Relaxed structures: YSc5N6

In YSc5N6, every Sc atom was replaced by Al, Ga or In. Each began in the structure of YSc5N6, and the atoms and the lattice relaxed within its symmetry.

YAl5N6 (P2/m), relaxed in PBEsol (Quantum ESPRESSO):
{"group": "P2/m", "cell": {"a": 5.171, "b": 2.983, "c": 7.304, "beta": 90.15}, "sites": [["Al", "1a", 0, 0, 0], ["Al", "2m", 0.3275, 0, 0.6557], ["Al", "2n", 0.1634, 0.5, 0.3372], ["N", "1c", 0, 0, 0.5], ["N", "1h", 0.5, 0.5, 0.5], ["N", "2m", 0.3142, 0, 0.1899], ["N", "2n", 0.1468, 0.5, 0.8214], ["Y", "1e", 0.5, 0.5, 0]]}

YIn5N6 (P2/m), held on the lattice of YSc5N6, relaxed in PBEsol (Quantum ESPRESSO):
{"group": "P2/m", "cell": {"a": 5.559, "b": 3.208, "c": 7.856, "beta": 90.02}, "sites": [["In", "1a", 0, 0, 0], ["In", "2m", 0.3311, 0, 0.664], ["In", "2n", 0.167, 0.5, 0.3336], ["N", "1c", 0, 0, 0.5], ["N", "1h", 0.5, 0.5, 0.5], ["N", "2m", 0.3314, 0, 0.1712], ["N", "2n", 0.1595, 0.5, 0.8302], ["Y", "1e", 0.5, 0.5, 0]]}
